Relaxed structures: MnFe2Pt

In MnFe2Pt, one Fe atom in 18 was replaced by Al, Ni or Cu. All runs used one cell of 36 atoms, in which the atoms and the lattice relaxed.

MnFe2Pt (I4/mmm), spin-polarized, not the ground state, relaxed in r2SCAN:
{"group": "I4/mmm", "cell": {"a": 3.644, "c": 8.169}, "sites": [["Fe", "4d", 0, 0.5, 0.25], ["Mn", "2a", 0, 0, 0], ["Pt", "2b", 0, 0, 0.5]]}

Al substituting for Fe in MnFe2Pt (I4/mmm), 1 in 18, spin-polarized, not the ground state, relaxed in PBEsol:
{"group": "I-4m2", "cell": {"a": 10.784, "c": 7.913}, "sites": [["Al", "2a", 0, 0, 0], ["Fe", "2b", 0, 0, 0.5], ["Fe", "8g", 0.1647, 0.1647, 0.5], ["Fe", "8g", 0.1714, 0.1714, 0], ["Fe", "8i", 0, 0.3316, 0.5015], ["Fe", "8i", 0, 0.3347, 0.0002], ["Mn", "2c", 0, 0.5, 0.25], ["Mn", "8h", 0.1667, 0.3333, 0.75], ["Mn", "8i", 0, 0.1688, 0.2484], ["Pt", "2d", 0, 0.5, 0.75], ["Pt", "8h", 0.1664, 0.3336, 0.25], ["Pt", "8i", 0, 0.165, 0.7547]]}

Al substituting for Fe in MnFe2Pt (I4/mmm), 1 in 18, spin-polarized, not the ground state, relaxed in r2SCAN:
{"group": "I-4m2", "cell": {"a": 11.03, "c": 8.09}, "sites": [["Al", "2b", 0, 0, 0.5], ["Fe", "2a", 0, 0, 0], ["Fe", "8g", 0.1628, 0.1628, 0], ["Fe", "8g", 0.1754, 0.1754, 0.5], ["Fe", "8i", 0, 0.3271, 0.0017], ["Fe", "8i", 0, 0.3426, 0.4973], ["Mn", "2d", 0, 0.5, 0.75], ["Mn", "8h", 0.1665, 0.3335, 0.25], ["Mn", "8i", 0, 0.1701, 0.7495], ["Pt", "2c", 0, 0.5, 0.25], ["Pt", "8h", 0.166, 0.334, 0.75], ["Pt", "8i", 0, 0.1633, 0.2658]]}

Ni substituting for Fe in MnFe2Pt (I4/mmm), 1 in 18, spin-polarized, not the ground state, relaxed in PBEsol:
{"group": "I-4m2", "cell": {"a": 10.769, "c": 7.895}, "sites": [["Fe", "2a", 0, 0, 0], ["Fe", "8g", 0.1643, 0.1643, 0], ["Fe", "8g", 0.1683, 0.1683, 0.5], ["Fe", "8i", 0, 0.3307, 0.9996], ["Fe", "8i", 0, 0.3366, 0.5002], ["Mn", "2d", 0, 0.5, 0.75], ["Mn", "8h", 0.1664, 0.3336, 0.25], ["Mn", "8i", 0, 0.1658, 0.7442], ["Ni", "2b", 0, 0, 0.5], ["Pt", "2c", 0, 0.5, 0.25], ["Pt", "8h", 0.1666, 0.3334, 0.75], ["Pt", "8i", 0, 0.1661, 0.2551]]}

Ni substituting for Fe in MnFe2Pt (I4/mmm), 1 in 18, spin-polarized, not the ground state, relaxed in r2SCAN:
{"group": "I-4m2", "cell": {"a": 10.957, "c": 8.13}, "sites": [["Fe", "2a", 0, 0, 0], ["Fe", "8g", 0.1662, 0.1662, 0], ["Fe", "8g", 0.1668, 0.1668, 0.5], ["Fe", "8i", 0, 0.3292, 0.0001], ["Fe", "8i", 0, 0.3393, 0.4991], ["Mn", "2d", 0, 0.5, 0.75], ["Mn", "8h", 0.1668, 0.3332, 0.25], ["Mn", "8i", 0, 0.1659, 0.7486], ["Ni", "2b", 0, 0, 0.5], ["Pt", "2c", 0, 0.5, 0.25], ["Pt", "8h", 0.1665, 0.3335, 0.75], ["Pt", "8i", 0, 0.1664, 0.2554]]}

Cu substituting for Fe in MnFe2Pt (I4/mmm), 1 in 18, spin-polarized, not the ground state, relaxed in PBEsol:
{"group": "I-4m2", "cell": {"a": 10.778, "c": 7.906}, "sites": [["Cu", "2a", 0, 0, 0], ["Fe", "2b", 0, 0, 0.5], ["Fe", "8g", 0.1639, 0.1639, 0.5], ["Fe", "8g", 0.1698, 0.1698, 0], ["Fe", "8i", 0, 0.3308, 0.5002], ["Fe", "8i", 0, 0.3361, 0.0001], ["Mn", "2c", 0, 0.5, 0.25], ["Mn", "8h", 0.1664, 0.3336, 0.75], ["Mn", "8i", 0, 0.1664, 0.2448], ["Pt", "2d", 0, 0.5, 0.75], ["Pt", "8h", 0.1665, 0.3335, 0.25], ["Pt", "8i", 0, 0.1661, 0.7552]]}

Cu substituting for Fe in MnFe2Pt (I4/mmm), 1 in 18, spin-polarized, not the ground state, relaxed in r2SCAN:
{"group": "I-4m2", "cell": {"a": 11.017, "c": 8.078}, "sites": [["Cu", "2b", 0, 0, 0.5], ["Fe", "2a", 0, 0, 0], ["Fe", "8g", 0.1638, 0.1638, 0], ["Fe", "8g", 0.1728, 0.1728, 0.5], ["Fe", "8i", 0, 0.3268, 0.9995], ["Fe", "8i", 0, 0.3437, 0.4978], ["Mn", "2d", 0, 0.5, 0.75], ["Mn", "8h", 0.1665, 0.3335, 0.25], ["Mn", "8i", 0, 0.1663, 0.7463], ["Pt", "2c", 0, 0.5, 0.25], ["Pt", "8h", 0.1662, 0.3338, 0.75], ["Pt", "8i", 0, 0.1664, 0.2619]]}
